Trigonal LaFe2As2 from first principles

The starting structure is that of SrIr2P2 (P3221), with Ir replaced by Fe, Sr replaced by La, and P replaced by As.

VASP relaxed the atoms and the lattice in PBE, with PBE PAW potentials (Fe_pv, As, La), a 520 eV cutoff, Gaussian smearing of 0.1 eV and 5×5×4 k-points along the computed cell's own vectors. The spins are collinear and spin–orbit coupling is left out, so no moment has an orbital part. An atom's moment is the part within a sphere round it, so the atoms' moments needn't add up to the cell's. In a test, such moments on V to Ni lay typically 0.2 to 0.4 μB from measured ordered moments. In a test, a search of spin orders like the one below ended with antiparallel spins for three in four known antiferromagnets, and with parallel ones for seven in eight ferromagnets.

Computing times, on virtual CPUs of a shared Intel Xeon server
Method | k-points | Work | Runs | Total CPU time
PBE (VASP) | 5×5×4 | 1 cell of 15 atoms, relaxed | 6 | 6.6 h
A total includes any relaxation, mostly from another method's geometry, and further runs for band edges, spin states, other properties or references, whose cells and meshes can differ.

The PBE formation energy is against the pure elements, each relaxed by the same method, and has no fitted corrections. In a test on known compounds, such values lay typically 0.05 eV per atom from measured enthalpies, and over 0.18 in one case of ten. It doesn't show whether the crystal is stable against other compounds.

Net spin moment of the 15-atom cell: PBE gives 3.05 μB
Formation energy: PBE gives −0.582 eV/atom
Volume: PBE gives 18.59 Å³ per atom

In PBE the state given has antiparallel spins that don't cancel, and no gap or one of under 0.1 eV. Its spins started with sizes of 3 μB on Fe. The crystal was first relaxed from a start with parallel spins, and two other patterns of signs were then tried at that geometry. The first state is the one given. The nearest other had antiparallel spins that don't cancel, with a net moment of 1.35 μB for this cell, and lay 22 meV per atom of Fe above it. An order that wasn't tried may lie lower. The relaxation kept the symmetry of the atoms and their starting spins. Any distortions of under 0.02 Å were then averaged out.

The crystal is trigonal (P3221). Its 15-atom cell in fractional coordinates:
a, b, c = 6.826, 6.826, 6.91 Å; α, β, γ = 90°, 90°, 120°
Fe 0.8889 0.8889 0.5
Fe 0.1111 0 0.1667
Fe 0.4607 0.4607 0
Fe 0 0.5393 0.3333
Fe 0.5393 0 0.6667
Fe 0 0.1111 0.8333
As 0.886 0.238 0.54
As 0.238 0.886 0.46
As 0.114 0.352 0.1267
As 0.762 0.648 0.2067
As 0.352 0.114 0.8733
As 0.648 0.762 0.7933
La 0 0.6063 0.8333
La 0.3937 0.3937 0.5
La 0.6063 0 0.1667

Spin moments in μB, in the same order of atoms:
PBE: 1.73 1.73 −0.62 −0.62 −0.62 1.73 −0.01 −0.01 −0.01 −0.01 −0.01 −0.01 −0.02 −0.02 −0.02